Relaxed structures: Cd2HgSeTe2

The amount of Ga in Cd2HgSeTe2 was varied, by putting it in place of one Cd atom in cells of 36 and 12 atoms. In each cell the atoms and the lattice relaxed.

Ga substituting for Cd in Cd2HgSeTe2 (Cmc21), 8.33% Ga, relaxed in r2SCAN:
36
Lattice="0.0042 -7.8814 -7.3946 -6.8236 3.9507 -7.4012 6.8142 3.9405 -7.3981" pbc="T T T"
Hg 0.061 1.236 -18.491
Se 0.01 -1.258 -17.451
Hg 0.014 6.638 -14.805
Cd -4.66 -1.361 -14.669
Hg -0.032 -1.22 -14.733
Cd -2.182 2.564 -14.685
Cd 4.653 -1.384 -14.558
Cd 2.155 2.577 -14.643
Te -2.276 -2.629 -13.772
Se -0.014 1.302 -13.819
Te 2.237 -2.62 -13.628
Hg -0.04 1.295 -11.095
Cd -2.142 5.356 -10.955
Cd -2.112 -2.557 -10.933
Ga 2.163 -2.582 -10.907
Cd -4.675 1.406 -10.947
Cd 4.601 1.384 -10.924
Cd 2.16 5.33 -10.918
Se 0.146 -1.31 -10.167
Te 2.252 -5.188 -10.141
Te 4.488 -1.389 -10.147
Te -4.525 -1.291 -10.081
Te -2.296 2.667 -10.069
Te -2.263 -5.243 -10.012
Te 2.235 2.643 -10.017
Hg 0.016 -1.282 -7.413
Cd -2.164 2.55 -7.236
Cd 2.162 2.555 -7.175
Se 0.02 -6.619 -6.401
Te -2.265 -2.609 -6.369
Te 2.269 -2.631 -6.378
Se -0.01 1.247 -6.404
Te -4.562 1.324 -6.352
Te 4.576 1.307 -6.39
Hg -0.066 1.237 -3.703
Se -0.022 -1.279 -2.708

Ga substituting for Cd in Cd2HgSeTe2 (Cmc21), 8.33% Ga, relaxed in PBEsol:
36
Lattice="0.0045 -7.8065 -7.3159 -6.7587 3.9123 -7.3213 6.7533 3.9041 -7.3208" pbc="T T T"
Hg 0.05 1.22 -18.292
Se 0.014 -1.246 -17.26
Hg -0.019 -1.215 -14.572
Hg 0.016 6.577 -14.649
Cd -4.611 -1.35 -14.511
Cd -2.161 2.541 -14.524
Cd 2.142 2.554 -14.49
Cd 4.613 -1.367 -14.407
Se -0.009 1.287 -13.669
Te -2.251 -2.606 -13.626
Te 2.225 -2.597 -13.496
Hg -0.027 1.285 -10.982
Ga 2.14 -2.555 -10.783
Cd -2.106 -2.535 -10.815
Cd -4.628 1.389 -10.832
Cd 4.562 1.374 -10.811
Cd -2.115 5.295 -10.837
Cd 2.146 5.28 -10.804
Se 0.119 -1.279 -10.052
Te 2.239 -5.153 -10.03
Te 4.458 -1.365 -10.036
Te -4.492 -1.281 -9.976
Te -2.268 2.633 -9.965
Te -2.241 -5.194 -9.908
Te 2.218 2.619 -9.912
Hg 0.015 -1.263 -7.338
Cd -2.145 2.526 -7.159
Cd 2.144 2.53 -7.098
Se 0.02 -6.559 -6.331
Te -2.242 -2.583 -6.303
Te 2.247 -2.605 -6.315
Se -0.009 1.234 -6.334
Te -4.519 1.311 -6.286
Te 4.536 1.296 -6.323
Hg -0.055 1.23 -3.659
Se -0.02 -1.262 -2.68

Ga substituting for Cd in Cd2HgSeTe2 (Cmc21), 25% Ga, relaxed in r2SCAN:
12
Lattice="0.0026 0.0313 -7.4396 0.0356 -7.9132 0.0333 -6.7589 3.9874 -0.0141" pbc="T T T"
Cd -4.581 -1.309 -7.265
Cd -2.151 -5.347 -7.236
Se 0.031 -6.643 -6.506
Te -2.232 -2.637 -6.392
Te -4.535 1.348 -6.201
Hg -0.035 -6.655 -3.746
Cd -2.105 -2.491 -3.561
Ga -4.57 1.408 -3.514
Se -6.562 2.631 -2.767
Te -2.361 -5.213 -2.655
Te -4.467 -1.118 -2.684
Hg -6.752 2.693 -0.039

Ga substituting for Cd in Cd2HgSeTe2 (Cmc21), 25% Ga, relaxed in PBEsol:
12
Lattice="0.0165 0.0222 -7.3234 0.0657 -7.8432 0.0232 -6.7392 3.978 0.0036" pbc="T T T"
Cd -2.104 -5.29 -7.125
Cd -4.547 -1.294 -7.138
Se 0.053 -6.575 -6.363
Te -2.209 -2.605 -6.304
Te -4.519 1.355 -6.161
Hg 0.009 -6.592 -3.658
Cd -2.063 -2.48 -3.499
Ga -4.562 1.394 -3.462
Se -6.545 2.68 -2.705
Te -2.267 -5.187 -2.635
Te -4.43 -1.163 -2.646
Hg -0.001 -1.255 -0.002
